Ag12AuIn3 (P4/mmm)

Ag12AuIn3 was derived from Ag12CuIn3 (P4/mmm) by replacing Cu by Au.

How was it computed?
The geometry is from r2SCAN (VASP, 500 eV cutoff) under symmetry constraints. Values from PBEsol (VASP), the machine-learned potential SevenNet-l3i5 and SOGGA (VASP) follow a separate relaxation.

Computing times, on virtual CPUs of a shared Intel Xeon server
Method | k-points | One run
r2SCAN (VASP) | 8×8×2 | not given
r2SCAN (GPAW) | 8×8×2 | 7.4 min on 8 CPUs
PBEsol (VASP) | 8×8×2 | not given
SOGGA (VASP) | 8×8×2 | not given
SevenNet-l3i5 | n/a | under 1 s on 1 CPU
One run is the wall time to compute the 16-atom cell from scratch, at fixed geometry with those k-points, plus any analysis of its bands, orbitals and charges, which differs between methods.

SOGGA is a GGA for solids, which keeps the gradient expansion to second order. The density of states is a broadened average over interpolated bands, and can be 20% or more from the value at the Fermi level itself.

Where are the atoms?
Tetragonal, P4/mmm (No. 123), with a = 4.169 Å, c = 16.675 Å
Au 1a (0, 0, 0)
Ag 1c (1/2, 1/2, 0), 1d (1/2, 1/2, 1/2), 2h (1/2, 1/2, 0.2470), 4i (0, 1/2, 0.1209), 4i (0, 1/2, 0.3733)
In 1b (0, 0, 1/2), 2g (0, 0, 0.2454)

What does the calculation predict?
Method | Formation energy (eV/atom) | Volume per atom (Å³) | Bulk modulus (GPa) | Density of states within 0.4 eV of E_F (states/eV per atom)
r2SCAN | −0.048 | 18.11 | n/a | 0.30
PBEsol | −0.058 | 17.46 | n/a | 0.30
SevenNet-l3i5 | −0.038 | 18.87 | 83 | n/a
SOGGA | −0.068 | 17.20 | n/a | 0.30

It has no band gap in r2SCAN.

What is known of its stability?
At 0 K, SevenNet-l3i5 finds no imaginary vibration in a supercell of 64 atoms.